Relaxed structures: Ba2Pd4ZnAs3

In Ba2Pd4ZnAs3, one Pd atom in 16 (site 2 of 3) was replaced by Cu, Pt or Au. All runs used one cell of 40 atoms, in which the atoms and the lattice relaxed.

Ba2Pd4ZnAs3 (P-4m2), relaxed in r2SCAN:
{"group": "P-4m2", "cell": {"a": 4.526, "c": 10.215}, "sites": [["As", "1d", 0, 0, 0.5], ["As", "2g", 0, 0.5, 0.8761], ["Ba", "2g", 0, 0.5, 0.2495], ["Pd", "1a", 0, 0, 0], ["Pd", "1b", 0.5, 0.5, 0], ["Pd", "2g", 0, 0.5, 0.6173], ["Zn", "1c", 0.5, 0.5, 0.5]]}

Ba2Pd4ZnAs3 (P-4m2), relaxed in PBEsol:
{"group": "P-4m2", "cell": {"a": 4.461, "c": 10.139}, "sites": [["As", "1d", 0, 0, 0.5], ["As", "2g", 0, 0.5, 0.8748], ["Ba", "2g", 0, 0.5, 0.2508], ["Pd", "1a", 0, 0, 0], ["Pd", "1b", 0.5, 0.5, 0], ["Pd", "2g", 0, 0.5, 0.6207], ["Zn", "1c", 0.5, 0.5, 0.5]]}

Ba2Pd4ZnAs3 (P-4m2), relaxed in HISS:
{"group": "P-4m2", "cell": {"a": 4.514, "c": 10.179}, "sites": [["As", "1d", 0, 0, 0.5], ["As", "2g", 0, 0.5, 0.8794], ["Ba", "2g", 0, 0.5, 0.2489], ["Pd", "1a", 0, 0, 0], ["Pd", "1b", 0.5, 0.5, 0], ["Pd", "2g", 0, 0.5, 0.6173], ["Zn", "1c", 0.5, 0.5, 0.5]]}

Ba2Pd4ZnAs3 (P-4m2), relaxed in HSE06:
{"group": "P-4m2", "cell": {"a": 4.521, "c": 10.197}, "sites": [["As", "1d", 0, 0, 0.5], ["As", "2g", 0, 0.5, 0.8784], ["Ba", "2g", 0, 0.5, 0.249], ["Pd", "1a", 0, 0, 0], ["Pd", "1b", 0.5, 0.5, 0], ["Pd", "2g", 0, 0.5, 0.6186], ["Zn", "1c", 0.5, 0.5, 0.5]]}

Cu substituting for Pd (site 2 of 3) in Ba2Pd4ZnAs3 (P-4m2), 1 in 16, relaxed in r2SCAN:
{"group": "I-4m2", "cell": {"a": 9.037, "c": 20.418}, "sites": [["As", "8h", 0.2499, 0.2501, 0.75], ["As", "8i", 0, 0.2445, 0.0613], ["As", "8i", 0, 0.2506, 0.5632], ["Ba", "8i", 0, 0.2476, 0.8767], ["Ba", "8i", 0, 0.253, 0.3753], ["Cu", "2a", 0, 0, 0], ["Pd", "2b", 0, 0, 0.5], ["Pd", "4f", 0, 0.5, 0.5012], ["Pd", "8g", 0.2433, 0.2433, 0.5], ["Pd", "8i", 0, 0.2497, 0.1912], ["Pd", "8i", 0, 0.25, 0.6914], ["Zn", "2c", 0, 0.5, 0.25], ["Zn", "2d", 0, 0.5, 0.75], ["Zn", "4e", 0, 0, 0.2501]]}

Cu substituting for Pd (site 2 of 3) in Ba2Pd4ZnAs3 (P-4m2), 1 in 16, relaxed in PBEsol:
{"group": "I-4m2", "cell": {"a": 8.917, "c": 20.242}, "sites": [["As", "8h", 0.2499, 0.2501, 0.25], ["As", "8i", 0, 0.2449, 0.0616], ["As", "8i", 0, 0.2508, 0.5637], ["Ba", "8i", 0, 0.2478, 0.876], ["Ba", "8i", 0, 0.2524, 0.3747], ["Cu", "2a", 0, 0, 0], ["Pd", "2b", 0, 0, 0.5], ["Pd", "4f", 0, 0.5, 0.5008], ["Pd", "8g", 0.2443, 0.2443, 0.5], ["Pd", "8i", 0, 0.2499, 0.1893], ["Pd", "8i", 0, 0.25, 0.69], ["Zn", "2c", 0, 0.5, 0.25], ["Zn", "2d", 0, 0.5, 0.75], ["Zn", "4e", 0, 0, 0.2498]]}

Cu substituting for Pd (site 2 of 3) in Ba2Pd4ZnAs3 (P-4m2), 1 in 16, relaxed in HSE06:
{"group": "I-4m2", "cell": {"a": 9.024, "c": 20.409}, "sites": [["As", "8h", 0.2494, 0.2506, 0.75], ["As", "8i", 0, 0.2468, 0.0613], ["As", "8i", 0, 0.2507, 0.5619], ["Ba", "8i", 0, 0.2468, 0.8771], ["Ba", "8i", 0, 0.2528, 0.3756], ["Cu", "2a", 0, 0, 0], ["Pd", "2b", 0, 0, 0.5], ["Pd", "4f", 0, 0.5, 0.5012], ["Pd", "8g", 0.2439, 0.2439, 0.5], ["Pd", "8i", 0, 0.2498, 0.1913], ["Pd", "8i", 0, 0.2503, 0.6905], ["Zn", "2c", 0, 0.5, 0.25], ["Zn", "2d", 0, 0.5, 0.75], ["Zn", "4e", 0, 0, 0.2505]]}

Pt substituting for Pd (site 2 of 3) in Ba2Pd4ZnAs3 (P-4m2), 1 in 16, relaxed in r2SCAN (doubtful: the cells may differ in a second way, such as a distortion that only some of them made, so their differences needn't come from the stated change):
40
Lattice="-0.0063 9.0476 -0.0004 -9.0796 0.0063 0.0088 4.5264 4.5202 10.2028" pbc="T T T"
Pd -2.056 2.267 0.045
Pd -2.21 6.785 0.018
Pt -6.529 2.267 0.07
As -6.902 4.483 1.248
As -6.908 9.097 1.246
As -2.349 4.521 1.283
As -2.357 9.057 1.282
Ba -0.006 2.264 2.544
Ba -4.571 6.791 2.546
Ba -4.521 2.267 2.58
Ba -0.012 6.79 2.553
Pd -6.835 4.531 3.912
Pd -2.294 4.534 3.924
Pd -2.298 9.046 3.924
Pd -6.838 9.055 3.911
Zn 2.256 2.262 5.107
As -4.569 4.547 5.117
As -0.021 4.524 5.107
Zn -6.798 6.793 5.123
Zn -2.289 6.79 5.118
As -4.572 9.036 5.117
As -0.024 9.052 5.108
Zn -2.274 11.314 5.116
Pd -4.541 6.792 6.347
Pd -0.005 6.788 6.288
Pd -4.556 11.315 6.278
Pd -0.011 11.312 6.298
Ba -2.289 4.534 7.671
Ba 2.253 4.534 7.666
Ba -2.292 9.044 7.67
Ba 2.251 9.04 7.667
As 0.084 6.788 8.947
As -4.541 11.32 8.918
As 0.014 11.313 8.924
As -4.415 6.792 9.012
Pd -0.162 9.112 10.198
Pd 4.349 9.121 10.198
Pd -2.232 11.301 10.192
Pd -0.172 13.516 10.195
Pd 4.334 13.512 10.193

Pt substituting for Pd (site 2 of 3) in Ba2Pd4ZnAs3 (P-4m2), 1 in 16, relaxed in PBEsol (doubtful: the cells may differ in a second way, such as a distortion that only some of them made, so their differences needn't come from the stated change):
40
Lattice="0.0028 8.9167 0 -8.9499 -0.0028 0.0179 4.456 4.4597 10.1215" pbc="T T T"
Pd -2.018 2.236 0.047
Pd -0.164 4.547 0
Pd -2.226 6.699 0.008
Pd -0.158 8.849 0
Pt -6.426 2.219 0.067
As -6.807 4.418 1.256
As -2.321 4.452 1.285
As -6.803 8.946 1.26
As -2.314 8.936 1.287
Ba -0.006 2.233 2.536
Ba -4.507 6.688 2.549
Ba -4.465 2.231 2.579
Ba -0.02 6.69 2.552
Pd -6.74 4.46 3.85
Pd -2.265 4.467 3.863
Pd -6.738 8.914 3.852
Pd -2.263 8.913 3.862
Zn -2.243 2.232 5.078
Zn 2.218 2.232 5.062
As -4.505 4.48 5.083
As -0.021 4.461 5.067
Zn -6.695 6.687 5.094
Zn -2.252 6.69 5.089
As -4.502 8.9 5.083
As -0.02 8.919 5.067
Pd 0.003 6.69 6.282
Pd -4.487 11.148 6.269
Pd -0.007 11.149 6.28
Pd -4.469 6.69 6.351
Ba -2.253 4.468 7.604
Ba 2.224 4.471 7.591
Ba -2.254 8.91 7.604
Ba 2.227 8.912 7.591
As -0.005 11.143 8.835
As -4.488 11.153 8.837
As -4.336 6.693 8.947
As 0.116 6.69 8.869
Pd -0.145 8.98 10.125
Pd -2.233 11.142 10.117
Pd -0.136 13.304 10.127

Pt substituting for Pd (site 2 of 3) in Ba2Pd4ZnAs3 (P-4m2), 1 in 16, relaxed in HSE06 (doubtful: the cells may differ in a second way, such as a distortion that only some of them made, so their differences needn't come from the stated change):
40
Lattice="-0.0167 9.0444 -0.0019 -9.0645 0.0168 0.0109 4.5112 4.5118 10.1829" pbc="T T T"
Pd -2.089 2.262 0.033
Pd -0.163 4.609 -0.001
Pd -2.189 6.776 0.028
Pt -6.559 2.267 0.057
As -6.893 4.479 1.223
As -6.906 9.101 1.222
As -2.341 4.523 1.255
As -2.356 9.046 1.253
Ba -0.013 2.261 2.533
Ba -4.566 6.794 2.528
Ba -4.513 2.27 2.576
Ba -0.014 6.788 2.552
Pd -6.829 4.536 3.894
Pd -2.295 4.533 3.906
Pd -2.305 9.044 3.906
Pd -6.838 9.058 3.895
Zn -2.259 2.267 5.105
Zn 2.238 2.258 5.094
As -0.025 4.515 5.099
As -4.568 4.557 5.108
Zn -6.784 6.797 5.114
Zn -2.302 6.788 5.105
As -4.576 9.032 5.108
As -0.035 9.057 5.099
Pd -0.012 6.786 6.268
Pd -4.565 11.316 6.261
Pd -0.025 11.308 6.313
Pd -4.541 6.794 6.36
Ba -2.293 4.529 7.654
Ba 2.238 4.524 7.655
Ba -2.301 9.048 7.653
Ba 2.232 9.038 7.656
As 0.052 6.788 8.946
As -4.55 11.327 8.918
As -4.414 6.797 9.042
As 0.003 11.312 8.956
Pd -0.174 9.089 10.179
Pd -2.254 11.283 10.171
Pd -0.188 13.544 10.175
Pd 4.322 13.512 10.172

Au substituting for Pd (site 2 of 3) in Ba2Pd4ZnAs3 (P-4m2), 1 in 16, relaxed in r2SCAN:
{"group": "I-4m2", "cell": {"a": 9.073, "c": 20.455}, "sites": [["As", "8h", 0.2497, 0.2503, 0.75], ["As", "8i", 0, 0.2514, 0.5635], ["As", "8i", 0, 0.2561, 0.0638], ["Au", "2a", 0, 0, 0], ["Ba", "8i", 0, 0.2477, 0.8764], ["Ba", "8i", 0, 0.2501, 0.3747], ["Pd", "2b", 0, 0, 0.5], ["Pd", "4f", 0, 0.5, 0.5016], ["Pd", "8g", 0.2404, 0.2404, 0.5], ["Pd", "8i", 0, 0.2503, 0.1923], ["Pd", "8i", 0, 0.2504, 0.6919], ["Zn", "2c", 0, 0.5, 0.25], ["Zn", "2d", 0, 0.5, 0.75], ["Zn", "4e", 0, 0, 0.2497]]}

Au substituting for Pd (site 2 of 3) in Ba2Pd4ZnAs3 (P-4m2), 1 in 16, relaxed in PBEsol:
{"group": "I-4m2", "cell": {"a": 8.946, "c": 20.296}, "sites": [["As", "8h", 0.2498, 0.2502, 0.75], ["As", "8i", 0, 0.2511, 0.5639], ["As", "8i", 0, 0.2564, 0.0642], ["Au", "2a", 0, 0, 0], ["Ba", "8i", 0, 0.2483, 0.8754], ["Ba", "8i", 0, 0.2496, 0.3741], ["Pd", "2b", 0, 0, 0.5], ["Pd", "4f", 0, 0.5, 0.5014], ["Pd", "8g", 0.2425, 0.2425, 0.5], ["Pd", "8i", 0, 0.2503, 0.6903], ["Pd", "8i", 0, 0.2504, 0.1905], ["Zn", "2c", 0, 0.5, 0.25], ["Zn", "2d", 0, 0.5, 0.75], ["Zn", "4e", 0, 0, 0.2497]]}

Au substituting for Pd (site 2 of 3) in Ba2Pd4ZnAs3 (P-4m2), 1 in 16, relaxed in HISS:
{"group": "I-4m2", "cell": {"a": 9.044, "c": 20.399}, "sites": [["As", "8h", 0.2493, 0.2507, 0.75], ["As", "8i", 0, 0.2509, 0.5615], ["As", "8i", 0, 0.2556, 0.0629], ["Au", "2a", 0, 0, 0], ["Ba", "8i", 0, 0.2478, 0.8766], ["Ba", "8i", 0, 0.2507, 0.3753], ["Pd", "2b", 0, 0, 0.5], ["Pd", "4f", 0, 0.5, 0.5015], ["Pd", "8g", 0.242, 0.242, 0.5], ["Pd", "8i", 0, 0.2501, 0.193], ["Pd", "8i", 0, 0.2505, 0.6916], ["Zn", "2c", 0, 0.5, 0.25], ["Zn", "2d", 0, 0.5, 0.75], ["Zn", "4e", 0, 0, 0.2502]]}

Au substituting for Pd (site 2 of 3) in Ba2Pd4ZnAs3 (P-4m2), 1 in 16, relaxed in HSE06:
{"group": "I-4m2", "cell": {"a": 9.059, "c": 20.423}, "sites": [["As", "8h", 0.2494, 0.2506, 0.75], ["As", "8i", 0, 0.2512, 0.562], ["As", "8i", 0, 0.2562, 0.0632], ["Au", "2a", 0, 0, 0], ["Ba", "8i", 0, 0.2477, 0.8766], ["Ba", "8i", 0, 0.2504, 0.3752], ["Pd", "2b", 0, 0, 0.5], ["Pd", "4f", 0, 0.5, 0.5015], ["Pd", "8g", 0.2417, 0.2417, 0.5], ["Pd", "8i", 0, 0.2502, 0.1922], ["Pd", "8i", 0, 0.2505, 0.691], ["Zn", "2c", 0, 0.5, 0.25], ["Zn", "2d", 0, 0.5, 0.75], ["Zn", "4e", 0, 0, 0.2501]]}
